Crystal record: Sr2SmFe3O8 (P4/mmm)

The starting structure is that of Ba2PrCu3O8 (P4/mmm), with Pr replaced by Sm, Cu replaced by Fe, and Ba replaced by Sr.

Method
VASP relaxed the atoms and the lattice in PBE+U, with PBE PAW potentials (O, Fe_pv, Sr_sv, Sm_3), a 520 eV cutoff, Gaussian smearing of 0.05 eV, U = 5.3 eV on Fe d and 4×4×4 k-points along the computed cell's own vectors. r2SCAN was run once at that geometry, with no U, from the same starting spins. The spins are collinear and spin–orbit coupling is left out, so no moment has an orbital part. An atom's moment is the part within a sphere round it, so the atoms' moments needn't add up to the cell's. In a test, such moments on V to Ni lay typically 0.2 to 0.4 μB from measured ordered moments. In a test, a search of spin orders like the one below ended with antiparallel spins for three in four known antiferromagnets, and with parallel ones for seven in eight ferromagnets.

Computing times, on virtual CPUs of a shared Intel Xeon server
Method | k-points | Work | Runs | Total CPU time
PBE+U (VASP) | 4×4×4 | 1 cell of 28 atoms, relaxed | 8 | 3.8 h
r2SCAN (VASP) | 4×4×4 | 1 cell of 28 atoms, fixed geometry | 1 | 72 min
A total includes any relaxation, mostly from another method's geometry, and further runs for band edges, spin states, other properties or references, whose cells and meshes can differ.

The 4f electrons of Sm are frozen in the core, as in Sm³⁺, so no computed moment includes theirs. By Hund's rules the free ion has 0.71 μB, from spin and orbit together, and a crystal's field can lower that. The PBE+U formation energy is against the pure elements, each relaxed by the same method but with no U on Fe. It includes the fitted corrections of Wang et al. (2021) that the Materials Project uses: −0.687 eV for each O and −2.256 eV for each Fe. In a test on known compounds, such values lay typically 0.05 eV per atom from measured enthalpies, and over 0.18 in one case of ten. It doesn't show whether the crystal is stable against other compounds.

Structure
The crystal is tetragonal (P4/mmm). Its 28-atom cell in fractional coordinates:
a, b, c = 5.536, 5.536, 12.559 Å; α, β, γ = 77.27°, 77.27°, 90°
O 0.0612 0.0612 0.3776
O 0.9388 0.4388 0.6224
O 0.75 0.75 0
O 0.0612 0.5612 0.3776
O 0.5891 0.0891 0.8218
O 0.9109 0.4109 0.1782
O 0.9388 0.9388 0.6224
O 0.75 0.25 0
O 0.5612 0.5612 0.3776
O 0.4388 0.9388 0.6224
O 0.25 0.25 0
O 0.5612 0.0612 0.3776
O 0.0891 0.5891 0.8218
O 0.4109 0.9109 0.1782
O 0.4388 0.4388 0.6224
O 0.25 0.75 0
Fe 0.6669 0.1669 0.6662
Fe 0.8331 0.3331 0.3338
Fe 0.5 0 0
Fe 0.1669 0.6669 0.6662
Fe 0.3331 0.8331 0.3338
Fe 0 0.5 0
Sr 0.4251 0.4251 0.1498
Sr 0.0749 0.0749 0.8502
Sr 0.9251 0.9251 0.1498
Sr 0.5749 0.5749 0.8502
Sm 0.25 0.25 0.5
Sm 0.75 0.75 0.5

Spin moments in μB, without the 4f electrons of Sm, in the same order of atoms:
PBE+U: 0.00 0.00 0.00 0.00 0.13 −0.13 0.00 0.00 0.00 0.00 0.00 0.00 −0.13 0.13 0.00 0.00 4.14 −4.14 −4.17 −4.14 4.14 4.17 0.00 0.00 0.00 0.00 0.00 0.00
r2SCAN: 0.00 0.00 0.00 0.00 0.16 −0.16 0.00 0.00 0.00 0.00 0.00 0.00 −0.16 0.16 0.00 0.00 3.89 −3.89 −3.94 −3.89 3.89 3.94 0.00 0.00 0.00 0.00 0.00 0.00

Results
Property | Method and value
Net spin moment of the 28-atom cell, without the 4f electrons of Sm | PBE+U gives 0.00 μB, r2SCAN gives 0.00 μB
Formation energy | PBE+U gives −2.569 eV/atom
Volume | PBE+U gives 13.06 Å³ per atom

In PBE+U the state given has antiparallel spins that cancel, and a gap at the computed k-points. Its spins started with sizes of 5 μB on Fe. The cell was doubled to hold this order. The crystal was first relaxed from a start with parallel spins, and two other patterns of signs were then tried at that geometry. The lower lay 223 meV per atom of Fe below the first state, so it was relaxed in its turn and is the one given. The first had parallel spins, with a net moment of 29.88 μB for this cell. An order that wasn't tried may lie lower. The relaxation kept the symmetry of the atoms and their starting spins. Any distortions of under 0.02 Å were then averaged out.